Relaxed structures from a DFT study of Ga on Zr's site in ZrO2 (P42/nmc)

They can include metastable forms and reference structures, such as a clean host or a free molecule. Learned potentials proposed many of the starting structures, and made any amorphous part.

A periodic cell (GaO40Zr19, net moment 1 μB), relaxed in DD-RSH-CAM:
60
Lattice="3.6008 7.2017 -5.2272 3.6008 7.2017 5.2272 7.2017 -3.6008 -5.2272" pbc="T T T"
O 9.936 2.82 -8.132
O 8.046 4.477 -7.578
Zr 6.279 4.496 -6.568
Zr 9.818 4.53 -6.465
O 6.321 2.741 -5.558
O 6.271 6.276 -5.56
O 9.847 2.667 -5.525
O 9.847 6.387 -5.523
O 13.536 9.887 -5.527
O 8.028 0.943 -5.002
O 4.434 4.431 -5.012
O 8.174 4.533 -4.961
O 11.792 8.079 -4.977
O 8.016 8.144 -4.928
O 4.619 8.089 -4.643
Zr 8.091 -0.792 -3.972
Zr 4.495 6.169 -3.969
Zr 4.492 2.658 -3.941
Zr 8.1 2.729 -3.938
Zr 8.081 6.346 -3.917
Zr 11.681 6.316 -3.925
Zr 8.072 9.945 -3.932
Zr 11.711 9.9 -3.93
O 6.285 6.065 -2.991
O 6.285 10.137 -2.991
O 6.342 -1.07 -2.901
O 2.683 2.628 -2.943
O 9.895 2.658 -2.918
O 6.289 2.757 -2.933
O 9.884 6.408 -2.915
O 9.875 9.819 -2.942
O 8.041 0.913 -2.365
O 4.439 4.484 -2.369
O 11.73 8.139 -2.38
O 8.128 11.719 -2.37
O 4.527 0.883 -2.316
O 8.134 4.484 -2.339
O 7.981 8.085 -2.291
O 4.709 8.089 -1.858
Zr 6.283 4.578 -1.356
Zr 6.29 11.604 -1.35
Zr 2.717 0.908 -1.299
Zr 6.303 0.957 -1.305
Zr 2.674 4.53 -1.338
Zr 9.86 4.453 -1.294
Zr 9.874 8.098 -1.327
Ga 6.519 8.079 -1.144
O 2.671 2.749 -0.337
O 6.338 2.71 -0.311
O 9.988 6.25 -0.318
O 6.369 6.403 -0.317
O 6.356 9.757 -0.324
O 4.577 4.539 0.242
O 8.1 4.499 0.269
O 8.315 8.066 0.331
O 4.262 8.111 0.376
Zr 4.492 6.299 1.309
Zr 8.122 6.269 1.31
O 6.305 6.351 2.285
O 4.477 8.096 3.007

A periodic cell (GaO40Zr19, charge -1), relaxed in DD-RSH-CAM:
60
Lattice="3.6008 7.2017 -5.2272 3.6008 7.2017 5.2272 7.2017 -3.6008 -5.2272" pbc="T T T"
O 9.924 2.772 -8.142
O 8.107 4.471 -7.551
Zr 6.349 4.497 -6.552
Zr 9.987 4.505 -6.525
O 6.303 6.284 -5.554
O 6.331 2.741 -5.539
O 9.879 2.658 -5.54
O 9.882 6.349 -5.544
O 13.475 9.898 -5.521
O 8.052 0.892 -4.93
O 4.4 4.469 -4.934
O 8.155 4.505 -4.929
O 8.057 8.121 -4.9
O 11.776 8.079 -4.93
Zr 8.115 -0.902 -3.925
Zr 4.503 2.688 -3.92
Zr 8.105 2.698 -3.922
Zr 4.509 6.269 -3.917
Zr 8.093 6.3 -3.925
Zr 11.672 6.293 -3.928
Zr 8.096 9.932 -3.918
Zr 11.704 9.899 -3.923
O 6.301 6.029 -3.002
O 6.305 10.171 -3.001
O 6.335 -1.002 -2.911
O 9.911 2.648 -2.914
O 2.682 2.652 -2.944
O 6.297 2.752 -2.915
O 9.874 6.405 -2.911
O 9.883 9.829 -2.914
O 4.519 0.898 -2.291
O 8.062 0.929 -2.304
O 4.452 4.477 -2.301
O 8.146 4.474 -2.305
O 4.659 8.093 -2.264
O 7.948 8.104 -2.262
O 11.704 8.133 -2.323
O 8.155 11.724 -2.3
Zr 2.704 0.898 -1.309
Zr 6.307 0.942 -1.291
Zr 2.658 4.503 -1.324
Zr 9.902 4.454 -1.292
Zr 6.298 4.581 -1.32
Ga 6.303 8.1 -1.308
Zr 9.822 8.095 -1.298
Zr 6.309 11.619 -1.321
O 6.309 6.455 -0.355
O 6.299 9.745 -0.355
O 2.704 2.714 -0.327
O 6.336 2.701 -0.294
O 9.928 6.249 -0.317
O 0.948 0.879 0.326
O 4.605 4.528 0.294
O 8.033 4.52 0.297
O 4.235 8.102 0.383
O 8.373 8.098 0.383
Zr 4.502 6.309 1.306
Zr 8.135 6.306 1.301
O 6.323 6.349 2.282
O 4.488 8.103 2.936

A periodic cell (GaO40Zr19, charge -2, net moment 1 μB), relaxed in DD-RSH-CAM:
60
Lattice="3.6008 7.2017 -5.2272 3.6008 7.2017 5.2272 7.2017 -3.6008 -5.2272" pbc="T T T"
O 9.897 2.662 -8.144
O 8.136 4.522 -7.538
Zr 6.354 4.509 -6.52
Zr 9.975 4.53 -6.523
O 6.361 2.719 -5.55
O 9.85 2.699 -5.55
O 6.325 6.318 -5.53
O 9.873 6.354 -5.548
O 13.518 9.879 -5.523
O 8.116 0.894 -4.903
O 4.534 4.494 -4.914
O 8.093 4.522 -4.904
O 8.073 8.135 -4.932
O 11.659 8.118 -4.916
Zr 8.116 -0.916 -3.916
Zr 4.481 2.697 -3.917
Zr 8.104 2.708 -3.917
Zr 4.509 6.299 -3.901
Zr 8.09 6.331 -3.918
Zr 11.693 6.304 -3.931
Zr 8.097 9.922 -3.902
Zr 11.704 9.912 -3.916
O 6.3 6.107 -2.958
O 6.306 10.111 -2.956
O 6.319 -0.86 -2.92
O 2.678 2.677 -2.901
O 6.291 2.699 -2.929
O 9.918 2.721 -2.929
O 9.887 6.281 -2.918
O 9.91 9.957 -2.917
O 4.51 8.106 -2.358
O 8.096 8.115 -2.355
O 4.494 0.93 -2.304
O 8.094 0.968 -2.282
O 4.459 4.477 -2.286
O 8.115 4.455 -2.284
O 11.674 8.098 -2.31
O 8.149 11.743 -2.286
Zr 2.703 0.908 -1.303
Zr 6.303 0.958 -1.313
Zr 2.654 4.509 -1.292
Zr 9.905 4.46 -1.313
Zr 6.283 4.58 -1.31
Ga 6.304 8.111 -1.302
Zr 9.835 8.09 -1.297
Zr 6.325 11.642 -1.31
O 2.685 2.699 -0.301
O 6.294 2.74 -0.296
O 9.937 6.266 -0.32
O 6.309 6.317 -0.25
O 6.3 9.904 -0.249
O 0.935 0.884 0.294
O 4.472 4.525 0.313
O 8.152 4.503 0.311
O 4.301 8.114 0.351
O 8.305 8.108 0.351
Zr 4.525 6.322 1.308
Zr 8.114 6.317 1.296
O 6.326 6.343 2.326
O 4.512 8.092 2.922

A periodic cell (GaO40Zr19, charge -3), relaxed in DD-RSH-CAM:
60
Lattice="3.6008 7.2017 -5.2272 3.6008 7.2017 5.2272 7.2017 -3.6008 -5.2272" pbc="T T T"
O 9.859 2.444 -8.184
O 8.205 4.6 -7.531
Zr 6.382 4.52 -6.485
Zr 9.937 4.551 -6.45
O 6.47 2.69 -5.595
O 9.741 2.725 -5.594
O 9.804 6.371 -5.55
O 6.41 6.342 -5.509
O 13.595 9.809 -5.529
O 8.059 8.186 -5.003
O 8.124 0.876 -4.874
O 4.749 4.485 -4.892
O 8.085 4.542 -4.876
O 11.438 8.152 -4.873
Zr 8.108 -0.992 -3.95
Zr 4.404 2.705 -3.885
Zr 8.103 2.709 -3.914
Zr 4.473 6.284 -3.914
Zr 11.681 6.336 -3.915
Zr 8.098 6.407 -3.947
Zr 8.131 9.934 -3.915
Zr 11.704 9.91 -3.919
O 6.269 2.691 -2.959
O 9.939 2.73 -2.958
O 9.949 10.176 -2.957
O 6.329 -0.645 -2.943
O 6.3 6.133 -2.946
O 9.879 6.066 -2.942
O 6.304 10.089 -2.945
O 2.627 2.664 -2.83
O 4.235 8.086 -2.543
O 8.37 8.137 -2.541
O 4.472 1.012 -2.325
O 4.442 4.411 -2.285
O 11.604 8.02 -2.302
O 8.166 11.81 -2.285
O 8.122 1.079 -2.236
O 8.087 4.345 -2.238
Zr 6.262 4.541 -1.382
Zr 6.346 11.679 -1.381
Zr 2.703 0.909 -1.304
Zr 6.293 0.988 -1.347
Zr 9.915 4.43 -1.348
Zr 2.624 4.497 -1.258
Ga 6.303 8.109 -1.304
Zr 9.872 8.066 -1.225
O 2.602 2.676 -0.279
O 6.215 2.811 -0.301
O 10.007 6.247 -0.321
O 6.329 6.043 -0.066
O 6.279 10.178 -0.064
O 0.949 0.83 0.223
O 4.259 4.535 0.336
O 4.325 8.112 0.339
O 8.281 8.109 0.339
O 8.37 4.466 0.353
Zr 4.602 6.316 1.341
Zr 8.127 6.284 1.308
O 6.379 6.356 2.396
O 4.535 8.012 2.901

A periodic cell (GaO40Zr19, net moment 1 μB), relaxed in DD-RSH-CAM:
60
Lattice="3.6008 7.2017 -5.2272 3.6008 7.2017 5.2272 7.2017 -3.6008 -5.2272" pbc="T T T"
O 9.903 2.713 -8.128
O 8.118 4.493 -7.541
Zr 6.357 4.498 -6.55
Zr 9.987 4.537 -6.494
O 9.952 2.683 -5.526
O 6.308 2.768 -5.492
O 6.302 6.275 -5.533
O 9.871 6.363 -5.45
O 13.474 9.943 -5.51
O 4.35 4.476 -4.95
O 8.067 0.929 -4.944
O 8.162 4.505 -4.921
O 11.901 7.995 -4.948
O 8.019 8.127 -4.885
Zr 8.113 -0.885 -3.945
Zr 4.541 2.7 -3.901
Zr 8.087 2.705 -3.895
Zr 4.472 6.266 -3.94
Zr 8.034 6.301 -3.935
Zr 8.098 9.929 -3.901
Zr 11.703 9.858 -3.936
Zr 11.534 6.303 -3.812
O 6.301 10.218 -3.036
O 9.923 2.611 -2.905
O 6.302 2.776 -2.866
O 6.265 6.108 -2.941
O 9.892 9.826 -2.879
O 6.344 -0.962 -2.844
O 9.778 6.398 -2.814
O 4.523 0.926 -2.266
O 8.048 0.972 -2.319
O 4.444 4.426 -2.309
O 8.124 4.455 -2.3
O 4.615 8.09 -2.293
O 11.673 8.078 -2.331
O 8.183 11.756 -2.324
O 7.931 8.14 -2.247
Ga 6.257 7.873 -1.444
Zr 6.317 11.777 -1.407
Zr 2.678 0.898 -1.324
Zr 6.298 0.904 -1.296
Zr 2.646 4.541 -1.333
Zr 6.28 4.506 -1.3
Zr 9.861 4.519 -1.259
Zr 9.792 8.123 -1.247
O 6.517 9.638 -0.562
O 2.676 2.73 -0.395
O 6.388 2.644 -0.251
O 6.299 6.399 -0.324
O 9.952 6.264 -0.246
O 0.961 0.882 0.322
O 4.637 4.508 0.288
O 8.051 4.513 0.317
O 8.418 8.083 0.421
O 4.334 8.161 0.353
Zr 4.533 6.326 1.275
Zr 8.146 6.302 1.336
O 6.263 9.789 2.117
O 6.322 6.398 2.303
O 4.432 8.143 2.937
